Relaxed structures from a DFT study of Rh on Ge's site in GeTe (R3m)

They can include metastable forms and reference structures, such as a clean host or a free molecule. Learned potentials proposed many of the starting structures, and made any amorphous part.

A periodic cell (Ge24RhTe25, charge +1), relaxed in r2SCAN+rVV10:
50
Lattice="0 0 -10.8076 10.4285 6.0209 -3.6025 0 -12.0418 -3.6025" pbc="T T T"
Ge 8.349 -4.846 -14.451
Ge 10.376 -1.186 -14.425
Te 0.032 -9.838 -13.189
Te 8.533 4.925 -13.116
Te 2.107 -6.06 -12.968
Te 6.307 1.229 -12.965
Te 6.288 -6.019 -12.93
Te 4.229 -2.417 -12.911
Te 8.367 -2.408 -12.912
Ge 2.044 -3.622 -10.873
Ge 6.162 -3.579 -10.854
Ge 4.144 0.006 -10.885
Ge 8.297 0.003 -10.869
Ge 4.146 -7.266 -10.839
Ge 10.39 -3.613 -10.842
Ge 6.265 3.615 -10.813
Ge 10.409 3.634 -10.848
Te 1.931 -1.083 -9.584
Te 0.02 -4.827 -9.359
Te 6.234 -1.171 -9.366
Te 2.112 -8.44 -9.309
Te 4.184 -4.773 -9.323
Te 4.22 2.434 -9.327
Te 8.362 2.431 -9.327
Te 8.502 -4.891 -9.233
Ge 6.254 -6.019 -7.28
Ge 8.316 -2.45 -7.269
Ge 8.314 4.795 -7.275
Ge 2.08 -6.011 -7.225
Ge 4.167 -2.469 -7.221
Ge 10.413 1.102 -7.248
Ge 2.075 1.194 -7.233
Ge 6.214 1.195 -7.24
Te 4.222 -7.199 -5.762
Te 6.261 -3.599 -5.755
Te 0.023 -7.177 -5.706
Te 2.102 -3.597 -5.712
Te 0.023 0.013 -5.714
Te 4.181 0.023 -5.707
Te 8.39 -0.016 -5.723
Te 6.262 3.611 -5.72
Rh 10.413 6.005 -3.899
Ge 2.08 -8.458 -3.679
Ge 4.154 -4.863 -3.668
Ge 4.165 2.401 -3.687
Ge 8.347 2.396 -3.677
Ge 2.066 -1.239 -3.639
Ge 6.267 -1.221 -3.619
Te 1.986 1.144 -2.099
Te 0.017 -2.24 -2.032

A periodic cell (Ge24RhTe25, charge -1), relaxed in r2SCAN+rVV10:
50
Lattice="0 0 -10.8076 10.4285 6.0209 -3.6025 0 -12.0418 -3.6025" pbc="T T T"
Te 10.395 -3.524 -16.699
Ge 10.403 -1.28 -14.631
Ge 8.402 -4.859 -14.454
Te 2.092 -6.026 -12.983
Te 4.179 -2.422 -13.001
Te 8.347 -2.398 -12.997
Te 6.256 1.209 -13.011
Te 6.206 -6.065 -12.897
Te 8.369 4.83 -12.905
Ge 4.256 -7.202 -10.986
Ge 6.473 3.737 -11.025
Ge 2.041 -3.678 -10.918
Ge 6.324 -3.666 -10.887
Ge 4.128 -0.032 -10.91
Ge 8.314 0.011 -10.891
Ge 10.422 3.685 -10.853
Te 2.148 -1.281 -9.493
Te 2.032 -8.44 -9.413
Te 4.191 -4.878 -9.386
Te 0.018 -4.817 -9.376
Te 8.35 -4.806 -9.372
Te 6.255 -1.195 -9.382
Te 10.421 -1.189 -9.399
Te 3.955 2.282 -9.287
Te 8.279 2.389 -9.293
Te 10.362 5.982 -9.119
Rh 0.309 0.178 -8.15
Ge 4.092 -2.394 -7.428
Ge 6.323 1.264 -7.384
Ge 4.11 -9.667 -7.295
Ge 0.017 -9.609 -7.309
Ge 2.063 -6.002 -7.292
Ge 6.235 -6 -7.29
Ge 8.262 -2.417 -7.314
Ge 2.24 1.294 -7.259
Ge 10.414 1.288 -7.281
Ge 8.289 4.785 -7.301
Te 4.177 -7.228 -5.804
Te 2.097 -3.614 -5.79
Te 6.268 -3.601 -5.768
Te 4.132 -0.044 -5.813
Te 8.297 0.049 -5.78
Te 6.258 3.612 -5.764
Ge 2.038 -8.453 -3.705
Ge 4.163 -4.847 -3.686
Ge 2.113 -1.202 -3.708
Ge 6.258 -1.235 -3.691
Ge 8.351 2.377 -3.689
Te 0.011 -2.405 -2.168
Te 2.065 1.192 -2.141

A periodic cell (Ge24RhTe25, charge -1, atomic moments summing to 1.5 μB), relaxed in r2SCAN+rVV10:
50
Lattice="0 0 -10.8076 10.4285 6.0209 -3.6025 0 -12.0418 -3.6025" pbc="T T T"
Te 8.289 -7.255 -16.616
Ge 10.387 -1.316 -14.607
Ge 8.243 -4.838 -14.55
Te 0.043 -9.582 -13.026
Te 2.142 -5.995 -12.97
Te 4.229 -2.399 -12.968
Te 8.389 -2.428 -12.997
Te 6.271 1.208 -12.985
Te 6.287 -6.029 -12.946
Ge 6.336 3.659 -10.996
Ge 4.159 -7.251 -10.9
Ge 6.297 -3.661 -10.868
Ge 2.025 -3.623 -10.935
Ge 10.406 -3.578 -10.9
Ge 4.131 0.028 -10.927
Ge 8.327 -0.013 -10.891
Ge 10.359 3.539 -10.946
Te 2.08 -8.406 -9.359
Te 0.042 -4.787 -9.391
Te 4.198 -4.815 -9.376
Te 8.376 -4.79 -9.36
Te 2.15 -1.194 -9.421
Te 6.307 -1.167 -9.368
Te 4.181 2.41 -9.379
Te 8.348 2.441 -9.344
Te 0.046 -12.012 -9.06
Rh -0.001 0.001 -8.133
Ge 4.051 -2.387 -7.404
Ge 2.049 -6.033 -7.325
Ge 6.201 -6.033 -7.33
Ge 8.303 -2.457 -7.333
Ge 2.139 1.234 -7.327
Ge 6.232 1.203 -7.297
Ge 10.406 1.264 -7.268
Ge 8.335 4.813 -7.347
Te 0.042 -7.179 -5.763
Te 4.183 -7.213 -5.779
Te 2.094 -3.563 -5.792
Te 6.308 -3.595 -5.789
Te 4.192 -0.015 -5.755
Te 8.358 0.025 -5.772
Te 6.279 3.625 -5.734
Ge 2.097 -8.48 -3.72
Ge 4.151 -4.828 -3.687
Ge 2.1 -1.238 -3.697
Ge 6.227 -1.235 -3.721
Ge 4.111 2.374 -3.71
Ge 8.307 2.366 -3.724
Te 0.04 -2.394 -2.156
Te 2.089 1.207 -2.128

A periodic cell (Ge24RhTe25, charge -3), relaxed in r2SCAN+rVV10:
50
Lattice="0 0 -10.8076 10.4285 6.0209 -3.6025 0 -12.0418 -3.6025" pbc="T T T"
Te 8.296 -7.248 -16.521
Ge 8.354 -4.923 -14.562
Ge 10.368 -1.263 -14.586
Te 0.025 -9.515 -13.018
Te 2.149 -6.005 -12.975
Te 4.222 -2.4 -12.951
Te 6.291 1.232 -12.954
Te 8.39 -2.366 -12.932
Te 6.255 -6.05 -12.844
Ge 4.218 -7.259 -11.001
Ge 2.006 -3.624 -10.999
Ge 10.405 -3.548 -10.954
Ge 8.283 -0.061 -10.994
Ge 4.121 -0.026 -10.953
Ge 6.303 3.639 -10.974
Ge 10.344 3.672 -10.958
Ge 6.293 -3.708 -10.866
Te 0.055 -4.768 -9.37
Te 2.204 -1.248 -9.418
Te 6.303 -1.156 -9.368
Te 2.089 -8.392 -9.286
Te 4.213 -4.816 -9.315
Te 8.376 -4.768 -9.318
Te 4.182 2.415 -9.312
Te 8.314 2.424 -9.241
Te 0.026 -12.023 -9.082
Rh 0.103 0.05 -8.186
Ge 4.066 -9.693 -7.379
Ge 2.043 -6.085 -7.365
Ge 6.19 -6.026 -7.358
Ge 8.296 -2.474 -7.393
Ge 4.091 -2.433 -7.383
Ge 6.256 1.258 -7.396
Ge 8.28 4.78 -7.408
Ge 2.097 1.212 -7.323
Ge 10.364 1.283 -7.267
Te 6.326 -3.59 -5.768
Te 0.035 -7.185 -5.744
Te 4.211 -7.206 -5.75
Te 2.147 -3.595 -5.729
Te 4.205 -0.012 -5.683
Te 8.361 0.044 -5.711
Te 6.297 3.636 -5.728
Ge 4.089 -4.844 -3.792
Ge 2.126 -1.255 -3.751
Ge 6.178 -1.209 -3.76
Ge 8.306 2.355 -3.752
Ge 2.041 -8.466 -3.746
Te 0.057 -2.405 -2.117
Te 2.093 1.209 -2.134

A periodic cell (Ge24RhTe25, charge -2, atomic moments summing to 0.7 μB), relaxed in r2SCAN+rVV10:
50
Lattice="0 0 -10.8076 10.4285 6.0209 -3.6025 0 -12.0418 -3.6025" pbc="T T T"
Te 10.422 -3.507 -16.674
Ge 10.401 -1.278 -14.596
Ge 8.404 -4.891 -14.489
Te 2.106 -6.023 -12.977
Te 4.19 -2.426 -12.981
Te 8.357 -2.406 -12.979
Te 6.261 1.209 -12.995
Te 6.213 -6.066 -12.879
Te 8.339 4.808 -12.909
Rh 0.249 -11.891 -11.766
Ge 4.24 -7.221 -10.971
Ge 6.383 3.683 -10.982
Ge 2.045 -3.659 -10.925
Ge 6.315 -3.682 -10.878
Ge 4.137 -0.019 -10.911
Ge 8.305 -0.008 -10.904
Ge 10.396 3.698 -10.883
Te 2.174 -1.267 -9.463
Te 2.05 -8.433 -9.364
Te 4.193 -4.867 -9.361
Te 0.027 -4.804 -9.373
Te 8.357 -4.8 -9.356
Te 6.266 -1.188 -9.375
Te 10.423 -1.184 -9.375
Te 4.098 2.364 -9.348
Te 8.283 2.386 -9.277
Te 10.393 5.994 -9.107
Ge 4.096 -2.402 -7.394
Ge 6.301 1.252 -7.366
Ge 0.01 -9.596 -7.316
Ge 2.052 -6.025 -7.308
Ge 6.233 -6.025 -7.296
Ge 8.283 -2.427 -7.326
Ge 2.232 1.286 -7.318
Ge 10.4 1.285 -7.276
Ge 8.304 4.79 -7.325
Te 4.183 -7.232 -5.789
Te 2.102 -3.613 -5.775
Te 6.287 -3.607 -5.77
Te 4.156 -0.035 -5.763
Te 8.318 0.039 -5.756
Te 6.269 3.615 -5.75
Ge 2.055 -8.451 -3.711
Ge 4.146 -4.847 -3.699
Ge 2.123 -1.222 -3.716
Ge 6.242 -1.24 -3.707
Ge 4.103 2.363 -3.719
Ge 8.333 2.38 -3.691
Te 0.026 -2.409 -2.15
Te 2.07 1.19 -2.148

A periodic cell (Ge24RhTe25, atomic moments summing to 0.7 μB), relaxed in r2SCAN+rVV10:
50
Lattice="0 0 -10.8076 10.4285 6.0209 -3.6025 0 -12.0418 -3.6025" pbc="T T T"
Ge 8.334 -4.851 -14.479
Ge 10.371 -1.229 -14.461
Te 0.027 -9.764 -13.111
Te 8.544 4.927 -13.117
Te 2.1 -6.033 -12.967
Te 6.289 1.222 -12.966
Te 6.271 -6.019 -12.942
Te 4.219 -2.416 -12.923
Te 8.353 -2.424 -12.94
Ge 4.126 -7.282 -10.851
Ge 2.069 -3.629 -10.85
Ge 4.147 -0.041 -10.871
Ge 8.314 -0.007 -10.875
Ge 10.399 3.613 -10.879
Ge 6.225 -3.624 -10.823
Ge 10.388 -3.624 -10.827
Ge 6.251 3.604 -10.813
Te 1.985 -1.122 -9.509
Te 0.023 -4.835 -9.363
Te 6.255 -1.192 -9.364
Te 2.089 -8.45 -9.316
Te 4.191 -4.796 -9.326
Te 4.207 2.421 -9.333
Te 8.355 2.412 -9.34
Te 8.45 -4.878 -9.234
Ge 6.247 -6.022 -7.27
Ge 8.327 4.804 -7.252
Ge 2.074 -6.034 -7.247
Ge 4.135 -2.457 -7.25
Ge 8.325 -2.426 -7.248
Ge 2.05 1.178 -7.249
Ge 6.194 1.183 -7.249
Ge 10.406 1.18 -7.219
Te 4.206 -7.217 -5.761
Te 6.261 -3.597 -5.754
Te 0.024 -7.192 -5.718
Te 2.085 -3.608 -5.734
Te 0.005 -0.003 -5.733
Te 4.162 0.004 -5.712
Te 8.376 -0.004 -5.726
Te 6.243 3.598 -5.724
Ge 2.043 -8.435 -3.666
Ge 4.157 -4.849 -3.673
Ge 4.187 2.412 -3.688
Ge 8.345 2.388 -3.669
Ge 2.058 -1.239 -3.625
Ge 6.246 -1.218 -3.642
Te 1.982 1.139 -2.062
Te 0.004 -2.293 -2.034
Rh 0.017 0.005 -0.271

A periodic cell (Ge24RhTe25, charge -2, atomic moments summing to 0.7 μB), relaxed in r2SCAN+rVV10:
50
Lattice="0 0 -10.8076 10.4285 6.0209 -3.6025 0 -12.0418 -3.6025" pbc="T T T"
Ge 8.466 -4.783 -14.829
Te 8.465 4.74 -12.793
Te 0.147 -9.74 -12.721
Te 2.135 -6.136 -12.745
Te 6.307 -6.118 -12.746
Te 4.217 -2.5 -12.749
Te 8.413 -2.453 -12.693
Te 6.319 1.175 -12.722
Ge 4.295 0.019 -11.25
Ge 0.116 -7.326 -11.199
Ge 4.352 -7.283 -11.187
Ge 2.231 -3.643 -11.22
Ge 8.503 -0.044 -11.159
Ge 6.452 3.661 -11.186
Ge 6.452 -3.652 -11.068
Te 8.426 -4.984 -9.337
Te 4.19 -4.874 -9.173
Te 2.099 -1.286 -9.179
Te 6.275 -1.311 -9.178
Te 8.405 2.311 -9.166
Te 2.151 -8.502 -9.141
Te 0.065 -4.898 -9.108
Te 4.233 2.308 -9.15
Ge 6.438 -6.01 -7.768
Ge 4.209 -2.417 -7.677
Ge 0.164 -2.413 -7.55
Ge 8.419 -2.41 -7.629
Ge 6.412 1.248 -7.566
Ge 8.484 4.709 -7.556
Ge 0.212 -9.641 -7.543
Ge 2.165 -6.063 -7.53
Ge 2.276 1.116 -7.524
Rh 8.17 -4.61 -6.557
Te 0.102 -7.32 -5.623
Te 4.279 -7.268 -5.564
Te 8.369 -0.177 -5.563
Te 6.343 3.438 -5.627
Te 2.123 -3.683 -5.485
Te 0.086 -0.106 -5.514
Te 4.244 -0.06 -5.514
Te 6.101 -3.555 -5.412
Ge 2.256 -8.454 -4.086
Ge 8.497 2.396 -4.097
Ge 2.214 -1.157 -3.966
Ge 0.161 -4.756 -3.875
Ge 6.413 -1.196 -3.869
Ge 4.263 -4.895 -3.848
Ge 4.12 2.271 -3.808
Te 0.063 -2.533 -2.007
Te 2.159 1.128 -1.995

A periodic cell (Ge24RhTe25, charge -3), relaxed in r2SCAN+rVV10:
50
Lattice="0 0 -10.8076 10.4285 6.0209 -3.6025 0 -12.0418 -3.6025" pbc="T T T"
Te 8.376 -7.192 -16.541
Te 10.292 -3.576 -16.482
Ge 6.413 -8.32 -14.691
Ge 8.256 -4.891 -14.587
Ge 10.314 -1.35 -14.614
Rh 2.335 -10.594 -13.686
Te 4.112 -2.422 -13.005
Te 8.3 -2.417 -12.963
Te 10.339 -6.059 -12.93
Te 2.12 -6.02 -12.919
Te 6.242 -5.992 -12.937
Te 6.194 1.198 -12.914
Te 10.41 1.225 -12.925
Ge 2.053 -10.808 -11.135
Ge 8.31 -7.221 -11.034
Ge 10.273 -3.682 -10.98
Ge 10.299 3.568 -10.976
Ge 4.101 -7.275 -10.881
Ge 1.976 -3.67 -10.898
Ge 6.23 -3.665 -10.852
Ge 8.27 -0.06 -10.933
Ge 4.091 -0.044 -10.95
Te 10.378 -1.245 -9.394
Te 8.353 2.402 -9.352
Te 2.067 -8.422 -9.347
Te 6.248 -8.424 -9.264
Te 4.187 -4.785 -9.273
Te 8.31 -4.818 -9.338
Te 2.062 -1.29 -9.322
Te 6.268 -1.161 -9.301
Te 4.466 2.579 -9.142
Ge 1.978 -6.092 -7.363
Ge 3.993 -2.423 -7.404
Ge 4.03 -9.708 -7.328
Ge 6.162 -6.117 -7.284
Ge 8.223 -2.435 -7.302
Ge 6.162 1.167 -7.262
Ge 10.36 1.235 -7.252
Te 1.941 -10.914 -5.769
Te 2.048 -3.63 -5.759
Te 4.133 -7.265 -5.714
Te 6.244 -3.616 -5.734
Te 4.153 -0.002 -5.738
Te 8.364 0.02 -5.673
Te 10.402 3.606 -5.731
Ge 2.047 -8.371 -3.805
Ge 1.948 -1.291 -3.764
Ge 6.124 -1.232 -3.772
Ge 4.089 -4.817 -3.722
Ge 8.188 2.388 -3.665

A periodic cell (Ge49RhTe50, charge +1), relaxed in r2SCAN+rVV10:
100
Lattice="10.4285 -6.0209 -7.205 0 12.0418 -7.205 10.4285 6.0209 7.205" pbc="T T T"
Ge 10.432 3.611 -10.878
Ge 8.36 7.18 -10.873
Ge 12.512 7.178 -10.871
Te 10.428 -1.148 -9.403
Te 8.348 2.475 -9.379
Te 12.507 2.481 -9.388
Te 6.261 6.085 -9.381
Te 10.43 6.093 -9.374
Te 14.596 6.081 -9.384
Te 4.174 9.695 -9.376
Te 16.681 9.694 -9.376
Te 8.332 9.671 -9.349
Te 12.533 9.669 -9.347
Ge 10.436 1.113 -7.276
Ge 8.354 4.754 -7.246
Ge 12.509 4.754 -7.241
Ge 6.249 8.394 -7.244
Ge 10.432 8.377 -7.215
Ge 14.616 8.388 -7.244
Ge 8.329 11.991 -7.209
Ge 12.54 11.988 -7.209
Te 10.433 -3.773 -6.038
Te 1.889 10.98 -5.953
Te 18.971 10.977 -5.949
Te 8.354 0.003 -5.797
Te 12.506 0.003 -5.797
Te 6.238 3.643 -5.766
Te 10.427 3.639 -5.772
Te 14.624 3.641 -5.762
Te 4.145 7.293 -5.787
Te 8.332 7.278 -5.763
Te 12.521 7.277 -5.762
Te 16.714 7.292 -5.787
Te 6.21 10.899 -5.761
Te 14.65 10.9 -5.76
Te 10.428 10.915 -5.713
Ge 10.431 5.949 -3.659
Ge 2.088 5.981 -3.66
Ge 18.78 5.981 -3.66
Ge 6.255 13.204 -3.651
Ge 14.613 13.204 -3.655
Ge 6.272 -1.271 -3.638
Ge 14.598 -1.272 -3.641
Ge 10.44 -1.245 -3.575
Ge 8.337 2.344 -3.639
Ge 12.523 2.348 -3.64
Ge 4.198 2.35 -3.609
Ge 16.652 2.366 -3.626
Ge 6.263 5.966 -3.64
Ge 14.61 5.974 -3.64
Ge 4.17 9.604 -3.646
Ge 8.353 9.571 -3.636
Ge 12.516 9.572 -3.635
Ge 16.695 9.603 -3.63
Ge 10.435 13.156 -3.615
Te 6.253 1.25 -2.152
Te 10.425 1.218 -2.191
Te 14.603 1.256 -2.159
Te 8.339 4.843 -2.184
Te 12.517 4.848 -2.187
Te 4.164 4.857 -2.179
Te 16.692 4.857 -2.18
Te 6.237 8.48 -2.166
Te 10.429 8.467 -2.172
Te 14.618 8.486 -2.158
Te 8.34 12.096 -2.169
Te 12.519 12.093 -2.171
Te 1.946 1.175 -2.115
Te 18.91 1.175 -2.118
Te 10.43 15.868 -2.06
Ge 4.159 -0.044 -0.058
Ge 16.711 -0.039 -0.064
Ge 2.111 3.569 -0.079
Ge 18.761 3.565 -0.083
Ge 8.371 14.401 -0.061
Ge 12.5 14.402 -0.058
Ge 6.253 3.559 -0.039
Ge 10.435 3.558 -0.019
Ge 14.618 3.561 -0.045
Ge 4.178 7.16 -0.035
Ge 8.342 7.165 -0.038
Ge 12.529 7.163 -0.035
Ge 16.694 7.163 -0.033
Ge 6.268 10.787 -0.037
Ge 10.433 10.777 -0.047
Ge 14.604 10.786 -0.035
Te 4.163 2.462 1.429
Te 8.331 2.462 1.436
Te 12.53 2.463 1.432
Te 16.694 2.464 1.427
Te 6.265 6.067 1.445
Te 10.43 6.062 1.431
Te 8.35 9.669 1.431
Te 12.509 9.665 1.436
Te 10.428 13.294 1.434
Te 14.594 6.068 1.452
Ge 10.432 8.38 3.506
Ge 8.344 4.76 3.552
Ge 12.525 4.759 3.551
Rh 10.423 6.039 6.885

A periodic cell (Ge49RhTe50, charge -1), relaxed in r2SCAN+rVV10:
100
Lattice="10.4285 -6.0209 -7.205 0 12.0418 -7.205 10.4285 6.0209 7.205" pbc="T T T"
Rh 10.465 5.674 -11.831
Ge 10.444 3.441 -10.913
Ge 8.414 7.147 -10.791
Ge 12.455 7.12 -10.802
Te 10.438 -1.128 -9.35
Te 12.519 2.547 -9.439
Te 8.363 2.552 -9.442
Te 4.193 9.721 -9.37
Te 16.686 9.716 -9.361
Te 14.612 6.049 -9.344
Te 6.252 6.059 -9.349
Te 8.339 9.766 -9.295
Te 12.538 9.758 -9.292
Te 10.416 6.224 -9.154
Ge 10.445 1.145 -7.246
Ge 6.292 1.18 -7.229
Ge 8.343 4.779 -7.227
Ge 12.533 4.778 -7.231
Ge 6.291 8.376 -7.236
Ge 14.592 8.369 -7.236
Ge 10.439 8.455 -7.139
Te 10.439 -3.755 -5.751
Te 8.379 0.046 -5.778
Te 12.503 0.044 -5.776
Te 4.192 7.281 -5.78
Te 16.688 7.283 -5.778
Te 2.233 10.826 -5.828
Te 18.66 10.838 -5.806
Te 6.289 10.916 -5.768
Te 10.436 10.931 -5.769
Te 14.587 10.911 -5.771
Te 6.261 3.693 -5.738
Te 10.439 3.705 -5.738
Te 14.61 3.686 -5.744
Te 8.34 7.31 -5.711
Te 12.535 7.306 -5.712
Ge 4.126 9.674 -3.803
Ge 16.771 9.679 -3.81
Ge 8.345 2.335 -3.673
Ge 12.535 2.338 -3.662
Ge 18.795 5.951 -3.651
Ge 10.447 -1.286 -3.618
Ge 6.295 -1.228 -3.607
Ge 14.592 -1.237 -3.601
Ge 4.138 2.357 -3.644
Ge 16.745 2.36 -3.634
Ge 10.436 5.948 -3.619
Ge 2.088 5.956 -3.644
Ge 6.252 6.012 -3.591
Ge 14.628 6.011 -3.597
Ge 8.325 9.611 -3.59
Ge 12.556 9.601 -3.589
Ge 6.249 13.183 -3.629
Ge 14.627 13.184 -3.641
Ge 10.44 13.273 -3.606
Te 6.254 1.313 -2.153
Te 10.438 1.269 -2.196
Te 8.335 12.131 -2.155
Te 12.541 12.126 -2.166
Te 10.438 15.717 -2.183
Te 2.088 1.248 -2.144
Te 18.791 1.249 -2.139
Te 14.624 1.311 -2.138
Te 4.14 4.907 -2.125
Te 8.344 4.89 -2.143
Te 12.529 4.89 -2.144
Te 16.739 4.911 -2.126
Te 6.257 8.502 -2.144
Te 10.436 8.54 -2.1
Te 14.614 8.499 -2.135
Ge 8.371 -0.055 -0.073
Ge 12.51 -0.065 -0.086
Ge 4.235 -0.011 -0.079
Ge 16.649 -0.018 -0.075
Ge 8.331 7.196 -0.062
Ge 12.564 7.204 -0.069
Ge 6.234 10.773 -0.066
Ge 14.637 10.776 -0.063
Ge 2.081 3.429 -0.035
Ge 18.801 3.421 -0.037
Ge 6.265 3.587 -0.015
Ge 10.441 3.618 0.006
Ge 14.619 3.583 -0.028
Ge 4.171 7.193 -0.024
Ge 10.439 10.716 -0.043
Ge 8.34 14.425 -0.033
Ge 12.55 14.427 -0.037
Te 16.69 2.478 1.449
Te 10.438 6.127 1.432
Te 4.187 2.482 1.454
Te 8.335 2.519 1.465
Te 12.543 2.524 1.458
Te 6.249 6.135 1.461
Te 14.631 6.14 1.456
Te 8.356 9.722 1.46
Te 12.514 9.724 1.46
Te 10.442 13.423 1.495
Ge 8.356 4.732 3.536
Ge 12.525 4.739 3.533
Ge 10.441 8.357 3.584

A periodic cell (Ge49RhTe50, charge -3), relaxed in r2SCAN+rVV10:
100
Lattice="10.4285 -6.0209 -7.205 0 12.0418 -7.205 10.4285 6.0209 7.205" pbc="T T T"
Ge 12.489 7.142 -11.072
Ge 10.401 3.569 -10.872
Ge 8.305 7.072 -10.893
Te 14.579 6.074 -9.508
Te 12.505 9.655 -9.466
Te 10.397 -1.155 -9.41
Te 8.308 2.461 -9.411
Te 12.51 2.47 -9.417
Te 6.215 6.042 -9.398
Te 10.339 6.017 -9.36
Te 4.12 9.62 -9.445
Te 8.313 9.661 -9.431
Te 16.701 9.686 -9.37
Ge 8.377 4.789 -7.353
Ge 12.409 -2.461 -7.262
Ge 10.429 1.136 -7.259
Ge 12.494 4.756 -7.317
Ge 6.265 8.369 -7.284
Ge 10.41 8.353 -7.312
Ge 14.581 8.358 -7.328
Ge 4.135 11.866 -7.271
Ge 16.715 11.912 -7.235
Te 10.433 10.846 -5.855
Te 10.29 -3.522 -5.812
Te 8.316 0.091 -5.787
Te 12.515 0.068 -5.757
Te 6.232 3.681 -5.772
Te 10.416 3.677 -5.82
Te 14.584 3.682 -5.818
Te 4.167 7.253 -5.833
Te 8.333 7.274 -5.81
Te 12.497 7.264 -5.834
Te 16.665 7.274 -5.832
Te 2.01 10.714 -5.785
Te 14.562 10.844 -5.844
Te 6.274 10.893 -5.763
Te 18.783 10.886 -5.761
Ge 10.403 -1.348 -3.788
Ge 4.05 9.645 -3.826
Ge 16.801 9.649 -3.827
Ge 6.226 -1.301 -3.68
Ge 4.108 2.323 -3.656
Ge 8.292 2.344 -3.654
Ge 12.523 2.358 -3.656
Ge 16.713 2.36 -3.672
Ge 2.079 5.95 -3.655
Ge 6.223 5.993 -3.663
Ge 10.435 5.987 -3.692
Ge 18.769 5.976 -3.696
Ge 12.534 9.557 -3.653
Ge 6.237 13.181 -3.724
Ge 14.57 13.177 -3.695
Ge 14.599 -1.219 -3.64
Ge 14.602 6.012 -3.65
Ge 8.311 9.609 -3.631
Ge 10.403 13.204 -3.643
Te 2.007 1.18 -2.195
Te 18.763 1.245 -2.176
Te 10.409 1.292 -2.206
Te 4.169 4.872 -2.167
Te 8.341 4.904 -2.22
Te 12.511 4.908 -2.207
Te 16.693 4.906 -2.201
Te 6.228 8.493 -2.184
Te 10.425 8.479 -2.186
Te 14.616 8.483 -2.195
Te 12.512 12.063 -2.206
Te 10.418 15.666 -2.235
Te 6.215 1.259 -2.144
Te 14.605 1.35 -2.141
Te 8.374 12.082 -2.129
Ge 12.499 -0.12 -0.18
Ge 6.351 3.592 -0.168
Ge 8.352 -0.091 -0.11
Ge 10.448 3.535 -0.117
Ge 14.57 3.545 -0.074
Ge 18.688 3.587 -0.092
Ge 4.173 7.19 -0.07
Ge 8.322 7.211 -0.114
Ge 12.51 7.209 -0.075
Ge 16.641 7.226 -0.05
Ge 14.593 10.73 -0.061
Ge 6.24 10.759 -0.118
Ge 10.386 10.792 -0.077
Ge 12.504 14.338 -0.111
Ge 8.327 14.427 -0.036
Rh 2.467 1.346 0.922
Te 12.508 2.423 1.38
Te 8.379 2.456 1.365
Te 16.652 2.467 1.411
Te 6.275 6.129 1.406
Te 10.409 6.093 1.386
Te 14.572 6.113 1.436
Te 8.315 9.703 1.41
Te 12.49 9.694 1.44
Te 10.422 13.283 1.409
Te 4.509 2.687 1.609
Ge 12.465 4.705 3.45
Ge 8.338 4.748 3.524
Ge 10.405 8.319 3.512

A periodic cell (Ge49RhTe50, charge -2, atomic moments summing to 0.8 μB), relaxed in r2SCAN+rVV10:
100
Lattice="10.4285 -6.0209 -7.205 0 12.0418 -7.205 10.4285 6.0209 7.205" pbc="T T T"
Rh 10.492 5.721 -11.749
Ge 10.469 3.451 -10.918
Ge 8.427 7.11 -10.826
Ge 12.479 7.1 -10.837
Te 10.449 -1.128 -9.36
Te 8.36 2.533 -9.405
Te 12.559 2.523 -9.397
Te 14.624 6.047 -9.353
Te 4.201 9.716 -9.376
Te 16.701 9.713 -9.374
Te 6.266 6.05 -9.345
Te 8.364 9.75 -9.321
Te 12.541 9.746 -9.321
Te 10.441 6.234 -9.113
Ge 8.371 4.76 -7.272
Ge 12.547 4.762 -7.266
Ge 10.449 1.15 -7.246
Ge 6.304 8.376 -7.236
Ge 14.597 8.377 -7.236
Ge 10.447 8.48 -7.148
Te 2.223 10.83 -5.85
Te 10.442 -3.614 -5.751
Te 8.377 0.071 -5.77
Te 12.527 0.073 -5.769
Te 6.275 3.687 -5.752
Te 10.456 3.69 -5.775
Te 4.201 7.277 -5.787
Te 16.702 7.287 -5.781
Te 6.305 10.913 -5.78
Te 14.597 10.909 -5.782
Te 18.689 10.859 -5.812
Te 10.453 10.951 -5.769
Te 14.632 3.688 -5.746
Te 8.362 7.309 -5.724
Te 12.541 7.308 -5.726
Ge 4.126 9.66 -3.787
Ge 16.793 9.671 -3.786
Ge 10.452 -1.295 -3.659
Ge 4.153 2.359 -3.659
Ge 8.358 2.362 -3.654
Ge 6.308 -1.234 -3.613
Ge 14.593 -1.241 -3.612
Ge 12.547 2.369 -3.642
Ge 16.752 2.363 -3.645
Ge 2.104 5.97 -3.634
Ge 6.27 6.007 -3.607
Ge 10.445 5.973 -3.62
Ge 14.633 6.009 -3.605
Ge 18.799 5.97 -3.639
Ge 8.344 9.597 -3.617
Ge 12.557 9.588 -3.608
Ge 6.266 13.182 -3.63
Ge 14.631 13.182 -3.634
Ge 10.447 13.278 -3.605
Te 6.269 1.31 -2.158
Te 10.451 1.294 -2.182
Te 6.281 8.502 -2.156
Te 14.628 8.499 -2.152
Te 8.358 12.127 -2.155
Te 12.542 12.118 -2.164
Te 10.454 15.724 -2.187
Te 2.104 1.256 -2.148
Te 14.633 1.313 -2.146
Te 18.804 1.258 -2.14
Te 4.172 4.905 -2.143
Te 8.357 4.899 -2.145
Te 12.541 4.901 -2.146
Te 16.738 4.906 -2.142
Te 10.448 8.508 -2.132
Ge 8.381 -0.059 -0.089
Ge 12.524 -0.064 -0.099
Ge 4.23 -0.027 -0.071
Ge 16.674 -0.024 -0.067
Ge 8.339 7.204 -0.058
Ge 12.563 7.213 -0.057
Ge 6.251 10.778 -0.064
Ge 14.652 10.767 -0.069
Ge 12.558 14.412 -0.053
Ge 2.081 3.491 -0.021
Ge 18.806 3.494 -0.04
Ge 6.263 3.583 -0.017
Ge 10.449 3.593 -0.018
Ge 14.631 3.575 -0.035
Ge 4.182 7.204 -0.037
Ge 16.719 7.215 -0.036
Ge 10.444 10.763 -0.035
Ge 8.348 14.435 -0.035
Te 12.556 2.509 1.444
Te 16.708 2.486 1.447
Te 10.451 6.119 1.428
Te 14.638 6.131 1.449
Te 10.456 13.358 1.444
Te 4.187 2.483 1.464
Te 8.346 2.514 1.451
Te 6.267 6.129 1.451
Te 8.367 9.721 1.459
Te 12.525 9.723 1.456
Ge 8.369 4.756 3.538
Ge 12.535 4.757 3.533
Ge 10.455 8.352 3.572
